Relaxed structures: Sc4GaC2Sb

Films of Sc4GaC2Sb with (11-20) faces were cut to different thicknesses. Each has the bulk's composition, and bare surfaces. Indices refer to the conventional cell of the ordered crystal (P-6m2). The in-plane lattice was held at the bulk's, and all atoms relaxed.

Sc4GaC2Sb (P-6m2), relaxed in r2SCAN:
{"group": "P-6m2", "cell": {"a": 3.366, "c": 14.362}, "sites": [["C", "2i", "2/3", "1/3", 0.251], ["Ga", "1a", 0, 0, 0], ["Sb", "1d", "1/3", "2/3", 0.5], ["Sc", "2g", 0, 0, 0.3319], ["Sc", "2h", "1/3", "2/3", 0.1623]]}

Sc4GaC2Sb (P-6m2), relaxed in PBEsol:
{"group": "P-6m2", "cell": {"a": 3.324, "c": 14.325}, "sites": [["C", "2i", "2/3", "1/3", 0.2511], ["Ga", "1a", 0, 0, 0], ["Sb", "1d", "1/3", "2/3", 0.5], ["Sc", "2g", 0, 0, 0.3324], ["Sc", "2h", "1/3", "2/3", 0.1631]]}

The (11-20) surface of Sc4GaC2Sb (P-6m2), 5.0 Å film, relaxed in r2SCAN:
24
Lattice="14.3645 0 0 0 5.8293 0 0 0 16.3245" pbc="T T F"
Sb 7.182 1.509 6.133
Sc 4.701 3.111 6.503
Sc 9.664 3.111 6.503
Sc 2.293 0.733 6.613
Sc 12.072 0.733 6.613
C 3.605 4.899 6.671
C 10.76 4.899 6.671
Ga 0 2.441 6.905
Sc 4.904 0.09 8.162
Sc 9.461 0.09 8.162
C 3.613 1.973 8.162
C 10.752 1.973 8.162
Sb 7.182 3.646 8.162
Sc 2.32 3.876 8.162
Sc 12.044 3.876 8.162
Ga 0 5.726 8.162
Ga 0 2.441 9.419
Sc 2.293 0.733 9.711
Sc 12.072 0.733 9.711
C 3.605 4.899 9.654
C 10.76 4.899 9.654
Sc 4.701 3.111 9.822
Sc 9.664 3.111 9.822
Sb 7.182 1.509 10.192

The (11-20) surface of Sc4GaC2Sb (P-6m2), 5.0 Å film, relaxed in PBEsol:
24
Lattice="14.3244 0 0 0 5.7577 0 0 0 16.3245" pbc="T T F"
Sb 7.162 1.396 6.22
Sc 4.728 3.058 6.515
Sc 9.596 3.058 6.515
Sc 2.318 0.751 6.628
Sc 12.006 0.751 6.628
C 3.611 4.84 6.682
C 10.713 4.84 6.682
Ga 0 2.471 6.895
Sc 4.918 0.084 8.162
Sc 9.407 0.084 8.162
C 3.62 1.945 8.162
C 10.704 1.945 8.162
Sb 7.162 3.657 8.162
Sc 2.353 3.837 8.162
Sc 11.971 3.837 8.162
Ga 0 5.616 8.162
Ga 0 2.471 9.429
C 3.611 4.84 9.643
C 10.713 4.84 9.643
Sc 2.318 0.751 9.697
Sc 12.006 0.751 9.697
Sc 4.728 3.058 9.809
Sc 9.596 3.058 9.809
Sb 7.162 1.396 10.104

The (11-20) surface of Sc4GaC2Sb (P-6m2), 6.6 Å film, relaxed in r2SCAN:
32
Lattice="14.3645 0 0 0 5.8293 0 0 0 17.9867" pbc="T T F"
Sb 7.182 1.518 6.063
Sc 4.749 3.165 6.49
Sc 9.616 3.165 6.49
Sc 2.374 0.794 6.586
Sc 11.99 0.794 6.586
C 3.577 4.914 6.807
C 10.788 4.914 6.807
Ga 0 2.271 7.584
C 3.669 1.964 7.932
C 10.695 1.964 7.932
Ga 0 5.526 7.86
Sc 4.986 0.152 8.014
Sc 9.378 0.152 8.014
Sb 7.182 3.763 7.973
Sc 2.396 3.846 8.276
Sc 11.969 3.846 8.276
Sc 2.396 0.931 9.71
Sc 11.969 0.931 9.71
Sb 7.182 0.849 10.013
Sc 4.986 3.067 9.972
Sc 9.378 3.067 9.972
Ga 0 2.611 10.127
C 3.669 4.879 10.054
C 10.695 4.879 10.054
Ga 0 5.186 10.403
C 3.577 1.999 11.18
C 10.788 1.999 11.18
Sc 2.374 3.709 11.4
Sc 11.99 3.709 11.4
Sc 4.749 0.25 11.496
Sc 9.616 0.25 11.496
Sb 7.182 4.433 11.924

The (11-20) surface of Sc4GaC2Sb (P-6m2), 6.6 Å film, relaxed in PBEsol:
32
Lattice="14.3244 0 0 0 5.7577 0 0 0 17.9867" pbc="T T F"
Sb 7.162 1.434 6.187
Sc 4.747 3.111 6.524
Sc 9.578 3.111 6.524
Sc 2.371 0.807 6.606
Sc 11.954 0.807 6.606
C 3.562 4.854 6.82
C 10.763 4.854 6.82
Ga 0 2.262 7.601
Ga 0 5.445 7.841
C 3.654 1.948 7.966
C 10.67 1.948 7.966
Sb 7.162 3.758 7.997
Sc 4.943 0.133 8.066
Sc 9.381 0.133 8.066
Sc 2.379 3.809 8.284
Sc 11.945 3.809 8.284
Sc 2.379 0.93 9.703
Sc 11.945 0.93 9.703
Sc 4.943 3.011 9.921
Sc 9.381 3.011 9.921
Sb 7.162 0.879 9.989
C 3.654 4.827 10.021
C 10.67 4.827 10.021
Ga 0 2.566 10.145
Ga 0 5.141 10.386
C 3.562 1.975 11.167
C 10.763 1.975 11.167
Sc 2.371 3.686 11.381
Sc 11.954 3.686 11.381
Sc 4.747 0.232 11.462
Sc 9.578 0.232 11.462
Sb 7.162 4.313 11.8

The (11-20) surface of Sc4GaC2Sb (P-6m2), 8.3 Å film, relaxed in r2SCAN:
40
Lattice="14.3645 0 0 0 5.8293 0 0 0 19.6489" pbc="T T F"
Sb 7.182 1.327 6.536
Sc 4.725 3.103 6.504
Sc 9.64 3.103 6.504
C 3.528 4.881 6.648
C 10.836 4.881 6.648
Sc 2.28 0.771 6.671
Sc 12.085 0.771 6.671
Ga 0 2.232 7.533
Sb 7.182 3.987 7.81
C 3.627 1.974 8.05
C 10.738 1.974 8.05
Sc 4.822 0.041 8.093
Sc 9.543 0.041 8.093
Sc 2.369 3.886 8.179
Sc 11.995 3.886 8.179
Ga 0 5.628 8.433
Sc 2.344 1.016 9.824
Sb 7.182 0.973 9.824
Sc 12.02 1.016 9.824
Sc 4.847 2.984 9.824
Sc 9.517 2.984 9.824
Ga 0 3.164 9.824
C 3.672 4.882 9.824
C 10.692 4.882 9.824
Ga 0 5.628 11.216
Sc 2.369 3.886 11.47
Sc 11.995 3.886 11.47
Sc 4.822 0.041 11.555
Sc 9.543 0.041 11.555
C 3.627 1.974 11.599
C 10.738 1.974 11.599
Sb 7.182 3.987 11.839
Ga 0 2.232 12.116
Sc 2.28 0.771 12.978
Sc 12.085 0.771 12.978
C 3.528 4.881 13.001
C 10.836 4.881 13.001
Sb 7.182 1.327 13.113
Sc 4.725 3.103 13.145
Sc 9.64 3.103 13.145

The (11-20) surface of Sc4GaC2Sb (P-6m2), 8.3 Å film, relaxed in PBEsol:
40
Lattice="14.3244 0 0 0 5.7577 0 0 0 19.6489" pbc="T T F"
Sc 4.72 3.046 6.543
Sc 9.604 3.046 6.543
Sb 7.162 1.247 6.605
Sc 2.284 0.774 6.682
Sc 12.041 0.774 6.682
C 3.529 4.82 6.676
C 10.795 4.82 6.676
Ga 0 2.226 7.519
Sb 7.162 3.935 7.868
Sc 4.799 0.039 8.125
Sc 9.525 0.039 8.125
C 3.602 1.95 8.064
C 10.722 1.95 8.064
Sc 2.357 3.848 8.195
Sc 11.967 3.848 8.195
Ga 0 5.567 8.434
Sc 2.335 1.013 9.824
Sb 7.162 1.025 9.824
Sc 11.99 1.013 9.824
Sc 4.805 2.942 9.824
Sc 9.52 2.942 9.824
Ga 0 3.11 9.824
C 3.641 4.832 9.824
C 10.683 4.832 9.824
Ga 0 5.567 11.214
Sc 4.799 0.039 11.524
Sc 9.525 0.039 11.524
Sc 2.357 3.848 11.454
Sc 11.967 3.848 11.454
C 3.602 1.95 11.585
C 10.722 1.95 11.585
Sb 7.162 3.935 11.781
Ga 0 2.226 12.13
Sc 2.284 0.774 12.967
Sc 12.041 0.774 12.967
Sb 7.162 1.247 13.044
C 3.529 4.82 12.973
C 10.795 4.82 12.973
Sc 4.72 3.046 13.106
Sc 9.604 3.046 13.106
